Relaxed structures: HfZrTi2N4

In HfZrTi2N4, one Ti atom in 8 was replaced by Ge or Mo. All runs used one cell of 32 atoms, in which the atoms and the lattice relaxed.

HfZrTi2N4 (P4/mmm), relaxed in HSE06:
{"group": "P4/mmm", "cell": {"a": 3.112, "c": 8.803}, "sites": [["Hf", "1a", 0, 0, 0], ["N", "1c", 0.5, 0.5, 0], ["N", "1d", 0.5, 0.5, 0.5], ["N", "2g", 0, 0, 0.2481], ["Ti", "2h", 0.5, 0.5, 0.2523], ["Zr", "1b", 0, 0, 0.5]]}

HfZrTi2N4 (P4/mmm), relaxed in HSE12s:
{"group": "P4/mmm", "cell": {"a": 3.106, "c": 8.781}, "sites": [["Hf", "1a", 0, 0, 0], ["N", "1c", 0.5, 0.5, 0], ["N", "1d", 0.5, 0.5, 0.5], ["N", "2g", 0, 0, 0.2482], ["Ti", "2h", 0.5, 0.5, 0.2522], ["Zr", "1b", 0, 0, 0.5]]}

Ge substituting for Ti in HfZrTi2N4 (P4/mmm), 1 in 8, relaxed in r2SCAN:
{"group": "I4mm", "cell": {"a": 6.287, "c": 17.748}, "sites": [["Ge", "2a", 0, 0, 0.3762], ["Hf", "8c", 0.2489, 0.2489, 0.7493], ["N", "2a", 0, 0, 0.2461], ["N", "2a", 0, 0, 0.5048], ["N", "2a", 0, 0, 0.752], ["N", "2a", 0, 0, 0.997], ["N", "4b", 0, 0.5, 0.0002], ["N", "4b", 0, 0.5, 0.2497], ["N", "8c", 0.2442, 0.2442, 0.8735], ["N", "8c", 0.2499, 0.2499, 0.6263], ["Ti", "2a", 0, 0, 0.1208], ["Ti", "2a", 0, 0, 0.6271], ["Ti", "2a", 0, 0, 0.8768], ["Ti", "4b", 0, 0.5, 0.1246], ["Ti", "4b", 0, 0.5, 0.3751], ["Zr", "8c", 0.2485, 0.2485, 0.0009]]}

Ge substituting for Ti in HfZrTi2N4 (P4/mmm), 1 in 8, relaxed in PBEsol:
{"group": "I4mm", "cell": {"a": 6.246, "c": 17.63}, "sites": [["Ge", "2a", 0, 0, 0.3762], ["Hf", "8c", 0.2488, 0.2488, 0.7493], ["N", "2a", 0, 0, 0.246], ["N", "2a", 0, 0, 0.5046], ["N", "2a", 0, 0, 0.7521], ["N", "2a", 0, 0, 0.9973], ["N", "4b", 0, 0.5, 0.0002], ["N", "4b", 0, 0.5, 0.2496], ["N", "8c", 0.2449, 0.2449, 0.8738], ["N", "8c", 0.2499, 0.2499, 0.126], ["Ti", "2a", 0, 0, 0.1209], ["Ti", "2a", 0, 0, 0.6275], ["Ti", "2a", 0, 0, 0.8763], ["Ti", "4b", 0, 0.5, 0.1245], ["Ti", "4b", 0, 0.5, 0.3753], ["Zr", "8c", 0.2485, 0.2485, 0.0008]]}

Ge substituting for Ti in HfZrTi2N4 (P4/mmm), 1 in 8, relaxed in HSE06:
{"group": "I4mm", "cell": {"a": 6.26, "c": 17.682}, "sites": [["Ge", "2a", 0, 0, 0.3769], ["Hf", "8c", 0.2491, 0.2491, 0.7493], ["N", "2a", 0, 0, 0.2458], ["N", "2a", 0, 0, 0.5051], ["N", "2a", 0, 0, 0.7521], ["N", "2a", 0, 0, 0.9964], ["N", "4b", 0, 0.5, 0.0005], ["N", "4b", 0, 0.5, 0.2494], ["N", "8c", 0.2427, 0.2427, 0.8738], ["N", "8c", 0.2494, 0.2494, 0.626], ["Ti", "2a", 0, 0, 0.1196], ["Ti", "2a", 0, 0, 0.626], ["Ti", "2a", 0, 0, 0.8787], ["Ti", "4b", 0, 0.5, 0.1252], ["Ti", "4b", 0, 0.5, 0.3745], ["Zr", "8c", 0.2482, 0.2482, 0.001]]}

Ge substituting for Ti in HfZrTi2N4 (P4/mmm), 1 in 8, relaxed in HSE12s:
{"group": "I4mm", "cell": {"a": 6.247, "c": 17.646}, "sites": [["Ge", "2a", 0, 0, 0.3768], ["Hf", "8c", 0.2492, 0.2492, 0.7492], ["N", "2a", 0, 0, 0.2459], ["N", "2a", 0, 0, 0.5052], ["N", "2a", 0, 0, 0.7522], ["N", "2a", 0, 0, 0.9963], ["N", "4b", 0, 0.5, 0.0005], ["N", "4b", 0, 0.5, 0.2494], ["N", "8c", 0.2421, 0.2421, 0.8738], ["N", "8c", 0.2494, 0.2494, 0.626], ["Ti", "2a", 0, 0, 0.1199], ["Ti", "2a", 0, 0, 0.6263], ["Ti", "2a", 0, 0, 0.8781], ["Ti", "4b", 0, 0.5, 0.1249], ["Ti", "4b", 0, 0.5, 0.3748], ["Zr", "8c", 0.2484, 0.2484, 0.001]]}

Mo substituting for Ti in HfZrTi2N4 (P4/mmm), 1 in 8, relaxed in r2SCAN:
{"group": "I4mm", "cell": {"a": 6.258, "c": 17.677}, "sites": [["Hf", "8c", 0.2487, 0.2487, 0.2505], ["Mo", "2a", 0, 0, 0.3761], ["N", "2a", 0, 0, 0.2466], ["N", "2a", 0, 0, 0.5049], ["N", "2a", 0, 0, 0.7498], ["N", "2a", 0, 0, 0.9996], ["N", "4b", 0, 0.5, 0.2501], ["N", "4b", 0, 0.5, 0.4998], ["N", "8c", 0.2422, 0.2422, 0.8737], ["N", "8c", 0.2494, 0.2494, 0.6262], ["Ti", "2a", 0, 0, 0.1239], ["Ti", "2a", 0, 0, 0.6252], ["Ti", "2a", 0, 0, 0.8761], ["Ti", "4b", 0, 0.5, 0.1239], ["Ti", "4b", 0, 0.5, 0.3759], ["Zr", "8c", 0.249, 0.249, 0.4992]]}

Mo substituting for Ti in HfZrTi2N4 (P4/mmm), 1 in 8, relaxed in PBEsol:
{"group": "I4mm", "cell": {"a": 6.217, "c": 17.551}, "sites": [["Hf", "8c", 0.249, 0.249, 0.2503], ["Mo", "2a", 0, 0, 0.3758], ["N", "2a", 0, 0, 0.2473], ["N", "2a", 0, 0, 0.5037], ["N", "2a", 0, 0, 0.7498], ["N", "2a", 0, 0, 0.9999], ["N", "4b", 0, 0.5, 0.2502], ["N", "4b", 0, 0.5, 0.4997], ["N", "8c", 0.2438, 0.2438, 0.874], ["N", "8c", 0.2496, 0.2496, 0.626], ["Ti", "2a", 0, 0, 0.1242], ["Ti", "2a", 0, 0, 0.6249], ["Ti", "2a", 0, 0, 0.8758], ["Ti", "4b", 0, 0.5, 0.1241], ["Ti", "4b", 0, 0.5, 0.3758], ["Zr", "8c", 0.2492, 0.2492, 0.4995]]}

Mo substituting for Ti in HfZrTi2N4 (P4/mmm), 1 in 8, relaxed in HSE06:
{"group": "I4mm", "cell": {"a": 6.228, "c": 17.605}, "sites": [["Hf", "8c", 0.2481, 0.2481, 0.2508], ["Mo", "2a", 0, 0, 0.3762], ["N", "2a", 0, 0, 0.2458], ["N", "2a", 0, 0, 0.5058], ["N", "2a", 0, 0, 0.7499], ["N", "2a", 0, 0, 0.9989], ["N", "4b", 0, 0.5, 0.0001], ["N", "4b", 0, 0.5, 0.2499], ["N", "8c", 0.2402, 0.2402, 0.8739], ["N", "8c", 0.2488, 0.2488, 0.626], ["Ti", "2a", 0, 0, 0.1231], ["Ti", "2a", 0, 0, 0.6249], ["Ti", "2a", 0, 0, 0.8774], ["Ti", "4b", 0, 0.5, 0.1234], ["Ti", "4b", 0, 0.5, 0.3763], ["Zr", "8c", 0.2488, 0.2488, 0.499]]}

Mo substituting for Ti in HfZrTi2N4 (P4/mmm), 1 in 8, relaxed in HSE12s:
{"group": "I4mm", "cell": {"a": 6.216, "c": 17.567}, "sites": [["Hf", "8c", 0.248, 0.248, 0.2508], ["Mo", "2a", 0, 0, 0.3761], ["N", "2a", 0, 0, 0.2455], ["N", "2a", 0, 0, 0.5063], ["N", "2a", 0, 0, 0.7499], ["N", "2a", 0, 0, 0.9986], ["N", "4b", 0, 0.5, 0.0002], ["N", "4b", 0, 0.5, 0.2498], ["N", "8c", 0.2393, 0.2393, 0.874], ["N", "8c", 0.2487, 0.2487, 0.6259], ["Ti", "2a", 0, 0, 0.123], ["Ti", "2a", 0, 0, 0.625], ["Ti", "2a", 0, 0, 0.8774], ["Ti", "4b", 0, 0.5, 0.1235], ["Ti", "4b", 0, 0.5, 0.3762], ["Zr", "8c", 0.2488, 0.2488, 0.499]]}
